Crystal record: Pb2Si3 (R-3m)

Pb2Si3 was modelled from Sn2Si3 (R-3m; itself made from Si by substitution) by replacing Sn by Pb.

Method
Structure relaxed by r2SCAN in a DFT program. Relaxed separately: PBEsol.

Computing times, on virtual CPUs of a shared AMD EPYC server
Method | k-points | One run
r2SCAN | 8×8×8 | 1.8 min on 1 CPU
PBEsol | 8×8×8 | 66 s on 1 CPU
r2SCAN+rVV10 | 8×8×8 | 58 s on 1 CPU
HSE06 | 8×8×8 | 50 s on 16 CPUs
One run is the wall time to compute the 10-atom cell from scratch, at fixed geometry with those k-points, plus any analysis of its bands, orbitals and charges, which differs between methods.

For the thermal conductivity, force constants were fitted to randomly displaced supercells, with k-meshes of their own, for the phonons' Boltzmann equation with three-phonon, four-phonon and isotope scattering. The crystal is perfect, ordered and at its 0 K volume, and conduction and scattering by electrons are left out. With r2SCAN or PBEsol, half of about 90 measured crystals came within a fifth and nine in ten within a factor of 2, not counting the softest and most anharmonic, for which no value is given. Where a gap was too narrow for Born charges, long-range dipole forces are left out, which in tests changed a value by up to about 10%. A random alloy can conduct several times less than an ordered one, and tens of times less if its masses differ widely. A learned potential lacks long-range dipole forces, and is typically 10 to 25% from DFT.

Properties
Method | Formation energy (eV/atom) | Volume per atom (Å³) | Mean lattice thermal conductivity at 300 K (W/(m K)) | Bulk modulus (GPa)
r2SCAN | 0.362 | 27.69 | 14.6 | n/a
PBEsol | 0.399 | 27.42 | 11.0 | 52

It has no band gap in r2SCAN, and the states at the Fermi level are mainly Si p and Pb p. It has none in HSE06 either.

Stability
At 0 K, r2SCAN finds no imaginary vibration at the zone centre. In r2SCAN it is unstable against its elements.

Structure
{"space_group": "R-3m (No. 166, hexagonal axes)", "abc_angstrom": [4.276, 4.276, 52.452], "angles": [90, 90, 120], "sites": [["Si", "6c", 0, 0, 0.2823], ["Si", "6c", 0, 0, 0.327], ["Si", "6c", 0, 0, 0.1201], ["Pb", "6c", 0, 0, 0.0692], ["Pb", "6c", 0, 0, 0.4715]]}